Crystal record: Ti3VC4 (Pm-3m)

Ti3VC4 was derived from Hf3VC4 (Pm-3m; itself made from HfC by substitution) by replacing Hf by Ti.

GPAW relaxed the cell in PBEsol, with GPAW's PBE PAW data sets, plane waves to 550 eV, Gaussian smearing of 0.1 eV. A copy was also relaxed with the machine-learned potential SevenNet-0.

Computing times, on virtual CPUs of a shared Intel Xeon server
Method | k-points | One run
PBEsol (GPAW) | 8×8×8 | 90 s on 2 CPUs
SevenNet-0 | n/a | under 1 s on 1 CPU
One run is the wall time to compute the 8-atom cell from scratch, at fixed geometry with those k-points, plus any analysis of its bands, orbitals and charges, which differs between methods.

The formation energy's elemental references include diamond-cubic C. The density of states is a broadened average over interpolated bands, and can be 20% or more from the value at the Fermi level itself.

The crystal is cubic, Pm-3m (No. 221), with a = 4.254 Å. Its sites are C 3c (0, 1/2, 1/2), 1a (0, 0, 0); V 1b (1/2, 1/2, 1/2); Ti 3d (0, 0, 1/2).

Property | PBEsol | SevenNet-0
Formation energy (eV/atom) | −0.796 | −0.792
Volume per atom (Å³) | 9.62 | 9.89
Bulk modulus (GPa) | 283 | 316
Density of states at E_F (states/eV per atom) | 0.30 | n/a
Shear modulus (GPa) | 200 | 150
Debye temperature from elasticity (K) | 957 | 841
Highest phonon at Γ (cm⁻¹) | n/a | 606

It has no band gap in PBEsol, and the states at the Fermi level are mainly Ti d and V d.

The measured Young's modulus is 477 GPa (Deillon et al., 2021; on samples of about this composition whose sites are disordered), while PBEsol gives 486 GPa.

At 0 K, PBEsol in the program VASP finds no imaginary vibration at the zone centre.